Tetragonal TaRhCo2 from first principles

This crystal was modelled from TaRuCo2 (P4/mmm; itself made from TaCo3 by substitution) by replacing Ru by Rh.

How was it computed?
Structure relaxed by PBEsol in the program VASP. Relaxed separately: the machine-learned potential PET-OMat-S.

Computing times, on virtual CPUs of a shared server
Method | k-points | One run
PBEsol (VASP) | 10×10×10 | 73 s on 1 CPU
PET-OMat-S | n/a | under 1 s on 1 CPU
One run is the wall time to compute the 4-atom cell from scratch, at fixed geometry with those k-points, plus any analysis of its bands, orbitals and charges, which differs between methods.

The density of states is a broadened average over interpolated bands, and can be 20% or more from the value at the Fermi level itself. The properties listed below are for a state with no moment on Co. The Fermi velocity is from interpolated bands, which at times puts it 10 to 20% too low.

Where are the atoms?
The crystal is tetragonal (P4/mmm). Its primitive cell in extended XYZ format, in Å:
4
Lattice="3.705 0 0 0 3.705 0 0 0 3.644" pbc="T T T"
Co 1.852 0 1.822
Co 0 1.852 1.822
Rh 1.852 1.852 0
Ta 0 0 0

What is known of its stability?
At 0 K, PET-OMat-S finds no imaginary vibration in a supercell of 32 atoms.

What does the calculation predict?
Property | PBEsol | PET-OMat-S
Formation energy (eV/atom) | −0.368 | −0.345
Volume per atom (Å³) | 12.51 | 12.99
Bulk modulus (GPa) | n/a | 240
Density of states at E_F (states/eV per atom) | 0.85 | n/a
Mean Fermi velocity (10⁵ m/s) | 3.1 | n/a

It has no band gap in PBEsol, and the states at the Fermi level are mainly Co d.